Relaxed structures: AlZrCN

In AlZrCN, every Al atom was replaced by Si or Ga. Each began in the structure of AlZrCN, and the atoms and the lattice relaxed within its symmetry.

AlZrCN (R3m), relaxed in r2SCAN (our DFT code):
{"group": "R3m", "cell": {"a": 3.182, "c": 15.034}, "sites": [["Al", "3a", 0, 0, 0.2521], ["C", "3a", 0, 0, 0.9959], ["N", "3a", 0, 0, 0.5058], ["Zr", "3a", 0, 0, 0.7461]]}

AlZrCN (R3m), relaxed in PBEsol (our DFT code):
{"group": "R3m", "cell": {"a": 3.17, "c": 14.931}, "sites": [["Al", "3a", 0, 0, 0.2524], ["C", "3a", 0, 0, 0.9957], ["N", "3a", 0, 0, 0.5053], ["Zr", "3a", 0, 0, 0.7466]]}

AlZrCN (R3m), relaxed in r2SCAN+rVV10 (our DFT code):
{"group": "R3m", "cell": {"a": 3.177, "c": 15.008}, "sites": [["Al", "3a", 0, 0, 0.7479], ["C", "3a", 0, 0, 0.0042], ["N", "3a", 0, 0, 0.4942], ["Zr", "3a", 0, 0, 0.2538]]}

AlZrCN (R3m), relaxed in OFR2 (VASP):
{"group": "R3m", "cell": {"a": 3.18, "c": 14.977}, "sites": [["Al", "3a", 0, 0, 0.2522], ["C", "3a", 0, 0, 0.9958], ["N", "3a", 0, 0, 0.5057], ["Zr", "3a", 0, 0, 0.7463]]}

AlZrCN (R3m), relaxed in HSE06 (our DFT code):
{"group": "R3m", "cell": {"a": 3.173, "c": 14.964}, "sites": [["Al", "3a", 0, 0, 0.7476], ["C", "3a", 0, 0, 0.0038], ["N", "3a", 0, 0, 0.4948], ["Zr", "3a", 0, 0, 0.2537]]}

SiZrCN (R3m), unstable to distortion according to a learned potential, relaxed in PBEsol (our DFT code):
{"group": "R3m", "cell": {"a": 3.009, "c": 15.468}, "sites": [["C", "3a", 0, 0, 0.9831], ["N", "3a", 0, 0, 0.5119], ["Si", "3a", 0, 0, 0.2561], ["Zr", "3a", 0, 0, 0.7489]]}

SiZrCN (R3m), unstable to distortion according to a learned potential, relaxed in r2SCAN+rVV10 (our DFT code):
{"group": "R3m", "cell": {"a": 3.015, "c": 15.542}, "sites": [["C", "3a", 0, 0, 0.9824], ["N", "3a", 0, 0, 0.5122], ["Si", "3a", 0, 0, 0.2564], ["Zr", "3a", 0, 0, 0.749]]}

SiZrCN (R3m), unstable to distortion according to a learned potential, relaxed in OFR2 (VASP):
{"group": "R3m", "cell": {"a": 3.024, "c": 15.56}, "sites": [["C", "3a", 0, 0, 0.9827], ["N", "3a", 0, 0, 0.5115], ["Si", "3a", 0, 0, 0.2565], ["Zr", "3a", 0, 0, 0.7492]]}

SiZrCN (R3m), unstable to distortion according to a learned potential, relaxed in HSE06 (our DFT code):
{"group": "R3m", "cell": {"a": 3.008, "c": 15.459}, "sites": [["C", "3a", 0, 0, 0.9828], ["N", "3a", 0, 0, 0.512], ["Si", "3a", 0, 0, 0.2562], ["Zr", "3a", 0, 0, 0.7489]]}

GaZrCN (R3m), unstable to distortion according to a learned potential, relaxed in PBEsol (our DFT code):
{"group": "R3m", "cell": {"a": 3.296, "c": 15.449}, "sites": [["C", "3a", 0, 0, 0.9878], ["Ga", "3a", 0, 0, 0.2729], ["N", "3a", 0, 0, 0.4821], ["Zr", "3a", 0, 0, 0.7572]]}

GaZrCN (R3m), unstable to distortion according to a learned potential, relaxed in r2SCAN+rVV10 (our DFT code):
{"group": "R3m", "cell": {"a": 3.317, "c": 15.848}, "sites": [["C", "3a", 0, 0, 0.986], ["Ga", "3a", 0, 0, 0.2774], ["N", "3a", 0, 0, 0.4783], ["Zr", "3a", 0, 0, 0.7583]]}

GaZrCN (R3m), unstable to distortion according to a learned potential, relaxed in OFR2 (VASP):
{"group": "R3m", "cell": {"a": 3.322, "c": 15.878}, "sites": [["C", "3a", 0, 0, 0.0139], ["Ga", "3a", 0, 0, 0.7221], ["N", "3a", 0, 0, 0.5224], ["Zr", "3a", 0, 0, 0.2416]]}

GaZrCN (R3m), unstable to distortion according to a learned potential, relaxed in HSE06 (our DFT code):
{"group": "R3m", "cell": {"a": 3.32, "c": 16.203}, "sites": [["C", "3a", 0, 0, 0.0138], ["Ga", "3a", 0, 0, 0.7191], ["N", "3a", 0, 0, 0.5253], ["Zr", "3a", 0, 0, 0.2418]]}

SiZrCN (R3m), held on the lattice of AlZrCN, relaxed in r2SCAN (our DFT code):
{"group": "R3m", "cell": {"a": 3.182, "c": 15.034}, "sites": [["C", "3a", 0, 0, 0.982], ["N", "3a", 0, 0, 0.5077], ["Si", "3a", 0, 0, 0.2596], ["Zr", "3a", 0, 0, 0.7507]]}

SiZrCN (R3m), held on the lattice of AlZrCN, relaxed in PBEsol (our DFT code):
{"group": "R3m", "cell": {"a": 3.17, "c": 14.931}, "sites": [["C", "3a", 0, 0, 0.0172], ["N", "3a", 0, 0, 0.492], ["Si", "3a", 0, 0, 0.7412], ["Zr", "3a", 0, 0, 0.2496]]}

SiZrCN (R3m), held on the lattice of AlZrCN, relaxed in r2SCAN+rVV10 (our DFT code):
{"group": "R3m", "cell": {"a": 3.177, "c": 15.008}, "sites": [["C", "3a", 0, 0, 0.9821], ["N", "3a", 0, 0, 0.508], ["Si", "3a", 0, 0, 0.2593], ["Zr", "3a", 0, 0, 0.7506]]}

SiZrCN (R3m), held on the lattice of AlZrCN, relaxed in OFR2 (VASP):
{"group": "R3m", "cell": {"a": 3.18, "c": 14.978}, "sites": [["C", "3a", 0, 0, 0.9826], ["N", "3a", 0, 0, 0.5072], ["Si", "3a", 0, 0, 0.2594], ["Zr", "3a", 0, 0, 0.7508]]}

SiZrCN (R3m), held on the lattice of AlZrCN, relaxed in HSE06 (our DFT code):
{"group": "R3m", "cell": {"a": 3.173, "c": 14.964}, "sites": [["C", "3a", 0, 0, 0.9823], ["N", "3a", 0, 0, 0.5081], ["Si", "3a", 0, 0, 0.2591], ["Zr", "3a", 0, 0, 0.7505]]}
